Be15Cr6Pd8 (I-42m)

The starting structure is that of Be15Hf6Ni8 (Fm-3m), with Hf replaced by Cr, and Ni replaced by Pd.

VASP relaxed the atoms and the lattice in PBE, with PBE PAW potentials (Be, Cr_pv, Pd), a 520 eV cutoff, Gaussian smearing of 0.1 eV and 4×4×4 k-points along the computed cell's own vectors. The spins are collinear and spin–orbit coupling is left out, so no moment has an orbital part. An atom's moment is the part within a sphere round it, so the atoms' moments needn't add up to the cell's. In a test, such moments on V to Ni lay typically 0.2 to 0.4 μB from measured ordered moments. In a test, a search of spin orders like the one below ended with antiparallel spins for three in four known antiferromagnets, and with parallel ones for seven in eight ferromagnets.

Computing times, on virtual CPUs of a shared Intel Xeon server
Method | k-points | Work | Runs | Total CPU time
PBE (VASP) | 4×4×4 | 1 cell of 29 atoms, relaxed | 10 | 9.4 h
A total includes any relaxation, mostly from another method's geometry, and further runs for band edges, spin states, other properties or references, whose cells and meshes can differ.

The PBE formation energy is against the pure elements, each relaxed by the same method, and has no fitted corrections. In a test on known compounds, such values lay typically 0.05 eV per atom from measured enthalpies, and over 0.18 in one case of ten. It doesn't show whether the crystal is stable against other compounds.

The crystal is tetragonal (I-42m). Its 29-atom cell in extended XYZ format, in Å:
29
Lattice="0 5.4952 5.4446 5.4446 0 5.4446 5.4446 5.4952 0" pbc="T T T"
Be 3.608 3.648 3.643
Be 7.246 7.342 7.281
Be 1.802 1.847 3.608
Be 1.837 3.648 1.802
Be 9.052 9.143 7.246
Be 9.088 7.342 9.052
Be 3.643 1.847 1.837
Be 7.281 9.143 9.088
Be 5.445 2.805 8.12
Be 5.445 2.805 2.77
Be 2.722 0 2.722
Be 2.722 5.495 2.722
Be 2.77 8.185 5.445
Be 8.12 8.185 5.445
Be 0 0 0
Cr 3.554 5.611 5.445
Cr 7.335 5.611 5.445
Cr 5.445 3.486 5.445
Cr 5.445 7.504 5.445
Cr 5.445 5.379 3.554
Cr 5.445 5.379 7.335
Pd 1.375 1.377 1.381
Pd 9.508 9.613 9.514
Pd 4.063 4.118 1.375
Pd 4.069 1.377 4.063
Pd 6.82 6.872 9.508
Pd 6.826 9.613 6.82
Pd 1.381 4.118 4.069
Pd 9.514 6.872 6.826

Spin moments in μB, in the same order of atoms:
PBE: −0.01 0.01 0.01 −0.01 −0.01 0.01 0.01 −0.01 0.03 0.03 0.00 0.00 −0.03 −0.03 0.00 2.74 2.74 2.83 −2.84 −2.73 −2.73 0.01 −0.01 −0.01 0.01 0.01 −0.01 −0.01 0.01

Property | Method and value
Net spin moment of the 29-atom cell | PBE gives 0.02 μB
Formation energy | PBE gives −0.214 eV/atom
Volume | PBE gives 11.23 Å³ per atom

In PBE the state given has antiparallel spins that cancel, and no gap or one of under 0.1 eV. Its spins started with sizes of 3 μB on Cr. The crystal was first relaxed from a start with parallel spins, and two other patterns of signs were then tried at that geometry. The lower lay 96 meV per atom of Cr below the first state, so it was relaxed in its turn and is the one given. The first had parallel spins, with a net moment of 10.16 μB for this cell. An order that wasn't tried may lie lower. The relaxation kept the symmetry of the atoms and their starting spins. Any distortions of under 0.02 Å were then averaged out. The crystal started in the space group Fm-3m and ended in I-42m. That change may belong to this one state at 0 K, and need not be seen in a sample.